Relaxed structures: YSc2AlN4

One point defect at a time was put into YSc2AlN4: Y-on-Al antisite; Sc vacancy. The perfect cell has 32 atoms. Its lattice was held, and the atoms relaxed.

YSc2AlN4 (C2/m), relaxed in r2SCAN (VASP):
{"group": "C2/m", "cell": {"a": 10.582, "b": 3.188, "c": 5.576, "beta": 99.59}, "sites": [["Al", "2b", 0, 0.5, 0], ["N", "4i", 0.1188, 0, 0.8931], ["N", "4i", 0.1303, 0.5, 0.3592], ["Sc", "4i", 0.2477, 0, 0.2411], ["Y", "2c", 0, 0, 0.5]]}

A neutral Y-on-Al antisite in YSc2AlN4 (C2/m), 32-atom cell, relaxed in r2SCAN (VASP):
{"group": "P-1", "cell": {"a": 7.132, "b": 7.197, "c": 8.453, "alpha": 90.53, "beta": 114.8, "gamma": 107.52}, "sites": [["Al", "1a", 0, 0, 0], ["Al", "2i", 0.4897, 0.2416, 0.2438], ["N", "2i", 0.0651, 0.7212, 0.0838], ["N", "2i", 0.0682, 0.2096, 0.5878], ["N", "2i", 0.1882, 0.1593, 0.2632], ["N", "2i", 0.2024, 0.6708, 0.7871], ["N", "2i", 0.3074, 0.0892, 0.9837], ["N", "2i", 0.3275, 0.5951, 0.478], ["N", "2i", 0.4352, 0.0227, 0.6686], ["N", "2i", 0.4359, 0.5269, 0.1684], ["Sc", "2i", 0.127, 0.4309, 0.1863], ["Sc", "2i", 0.1285, 0.9372, 0.6938], ["Sc", "2i", 0.3729, 0.8186, 0.0601], ["Sc", "2i", 0.3786, 0.3176, 0.5613], ["Y", "1g", 0, 0.5, 0.5], ["Y", "2i", 0.2518, 0.8798, 0.3727], ["Y", "2i", 0.2531, 0.3739, 0.8795]]}

A neutral Y-on-Al antisite in YSc2AlN4 (C2/m), 32-atom cell, relaxed in PBEsol (Quantum ESPRESSO):
{"group": "P-1", "cell": {"a": 7.088, "b": 7.156, "c": 8.382, "alpha": 90.4, "beta": 114.76, "gamma": 107.62}, "sites": [["Al", "1a", 0, 0, 0], ["Al", "2i", 0.492, 0.2443, 0.2454], ["N", "2i", 0.0657, 0.7196, 0.0839], ["N", "2i", 0.0678, 0.2094, 0.5876], ["N", "2i", 0.1878, 0.1603, 0.2646], ["N", "2i", 0.2011, 0.6705, 0.7872], ["N", "2i", 0.3083, 0.0885, 0.9827], ["N", "2i", 0.3274, 0.5946, 0.4776], ["N", "2i", 0.434, 0.0251, 0.6678], ["N", "2i", 0.4358, 0.5285, 0.1683], ["Sc", "2i", 0.1265, 0.4328, 0.1868], ["Sc", "2i", 0.1277, 0.9372, 0.694], ["Sc", "2i", 0.3745, 0.8177, 0.0605], ["Sc", "2i", 0.3776, 0.3158, 0.5607], ["Y", "1g", 0, 0.5, 0.5], ["Y", "2i", 0.252, 0.8799, 0.3725], ["Y", "2i", 0.2527, 0.3734, 0.8797]]}

A neutral Sc vacancy in YSc2AlN4 (C2/m), 32-atom cell, spin-polarized, relaxed in r2SCAN (VASP):
31
Lattice="-5.2907 -4.782 -0.0159 -4.3451 1.594 -5.5113 6.2364 -1.594 -5.4795" pbc="T T T"
Sc -1.029 -1.589 -9.734
N -2.349 -3.193 -9.052
Y 1.449 -0.037 -8.295
N -0.078 -1.604 -7.456
N -0.04 -4.766 -7.392
N -5.243 -3.276 -7.381
Sc -1.454 -3.19 -6.856
Sc 3.864 -1.606 -6.822
Sc -1.463 0.002 -6.839
N -2.972 -4.807 -6.135
N -2.954 -1.586 -6.135
N -8.427 -3.321 -6.011
N 2.12 -3.055 -5.975
Al -4.421 -0.033 -5.657
Al -4.311 -3.139 -5.553
Al 0.886 -1.542 -5.574
Al 0.975 -4.776 -5.504
N -0.508 -3.2 -4.863
N -5.585 -1.566 -4.912
N 4.802 -1.615 -4.869
N -0.439 -0.059 -4.888
Sc -7.231 -3.179 -4.298
Sc -1.974 -4.77 -4.212
Sc -1.942 -1.605 -4.165
N -3.413 -3.184 -3.789
N 2.03 -1.571 -3.399
N -3.233 -0.014 -3.392
Y -4.733 -4.721 -2.736
Y 0.425 -3.18 -2.739
Y -4.735 -1.624 -2.668
N -0.946 -1.516 -1.973

A neutral Sc vacancy in YSc2AlN4 (C2/m), 32-atom cell, spin-polarized, relaxed in PBEsol (Quantum ESPRESSO) (doubtful):
31
Lattice="-5.2581 -4.7532 -0.0242 -4.3271 1.5844 -5.4747 6.1892 -1.5844 -5.4263" pbc="T T T"
Sc -1 -1.61 -9.65
N -2.35 -3.172 -8.976
Y 1.432 -0.04 -8.221
N -5.257 -3.279 -7.401
N -0.109 -1.599 -7.424
N -0.061 -4.733 -7.34
Sc -1.471 -3.17 -6.797
Sc 3.826 -1.595 -6.766
Sc -1.461 0.006 -6.804
N -2.936 -4.786 -6.091
N -2.952 -1.577 -6.089
N -8.381 -3.311 -5.971
N 2.112 -3.042 -5.918
Al -4.422 -0.049 -5.603
Al -4.353 -3.124 -5.52
Al 0.905 -1.529 -5.475
Al 0.967 -4.747 -5.447
N -0.441 -0.026 -4.863
N -0.512 -3.168 -4.824
N -5.604 -1.553 -4.835
N 4.762 -1.608 -4.824
Sc -7.164 -3.137 -4.277
Sc -1.94 -4.749 -4.155
Sc -1.91 -1.582 -4.122
N -3.378 -3.164 -3.773
N 1.989 -1.564 -3.404
N -3.201 -0.022 -3.366
Y -4.702 -4.686 -2.706
Y 0.402 -3.17 -2.701
Y -4.711 -1.613 -2.673
N -0.952 -1.482 -2.004
